Relaxed structures: Ag3In4Sn

A uniaxial stress strained Ag3In4Sn along [001]. Positive strain is tensile. Indices refer to the conventional cell of the ordered crystal (Pm). The atoms and the rest of the lattice relaxed, so that the only stress is the imposed one.

Ag3In4Sn (Pm), -1% uniaxial strain along [001], relaxed in PBEsol (VASP):
{"group": "Pm", "cell": {"a": 5.449, "b": 4.543, "c": 7.166, "beta": 92.81}, "sites": [["Ag", "1a", 0.1811, 0, 0.7626], ["Ag", "1a", 0.6979, 0, 0.4873], ["Ag", "1b", 0.8964, 0.5, 0.6829], ["In", "1a", 0.1707, 0, 0.3201], ["In", "1b", 0.2326, 0.5, 0.0249], ["In", "1b", 0.3959, 0.5, 0.5844], ["In", "1b", 0.7405, 0.5, 0.23], ["Sn", "1a", 0.6849, 0, 0.9078]]}

Ag3In4Sn (Pm), +1% uniaxial strain along [001], relaxed in PBEsol (VASP):
{"group": "Pm", "cell": {"a": 5.426, "b": 4.504, "c": 7.311, "beta": 92.73}, "sites": [["Ag", "1a", 0.1837, 0, 0.7648], ["Ag", "1a", 0.6997, 0, 0.487], ["Ag", "1b", 0.8958, 0.5, 0.6842], ["In", "1a", 0.1719, 0, 0.3216], ["In", "1b", 0.23, 0.5, 0.0239], ["In", "1b", 0.3947, 0.5, 0.5839], ["In", "1b", 0.7374, 0.5, 0.2303], ["Sn", "1a", 0.6867, 0, 0.9042]]}

Ag3In4Sn (Pm), +2% uniaxial strain along [001], relaxed in PBEsol (VASP):
{"group": "Pm", "cell": {"a": 5.42, "b": 4.482, "c": 7.383, "beta": 92.85}, "sites": [["Ag", "1a", 0.1853, 0, 0.7667], ["Ag", "1a", 0.7, 0, 0.4859], ["Ag", "1b", 0.8962, 0.5, 0.6836], ["In", "1a", 0.1719, 0, 0.3231], ["In", "1b", 0.2281, 0.5, 0.024], ["In", "1b", 0.3947, 0.5, 0.5846], ["In", "1b", 0.7354, 0.5, 0.2302], ["Sn", "1a", 0.6884, 0, 0.9018]]}

Ag3In4Sn (Pm), +2% uniaxial strain along [001], other dimensions held, relaxed in PBEsol (VASP):
{"group": "Pm", "cell": {"a": 5.435, "b": 4.523, "c": 7.383, "beta": 92.8}, "sites": [["Ag", "1a", 0.1837, 0, 0.7647], ["Ag", "1a", 0.7011, 0, 0.4876], ["Ag", "1b", 0.8966, 0.5, 0.684], ["In", "1a", 0.1727, 0, 0.3227], ["In", "1b", 0.2278, 0.5, 0.0232], ["In", "1b", 0.3955, 0.5, 0.5851], ["In", "1b", 0.7354, 0.5, 0.2311], ["Sn", "1a", 0.6873, 0, 0.9017]]}
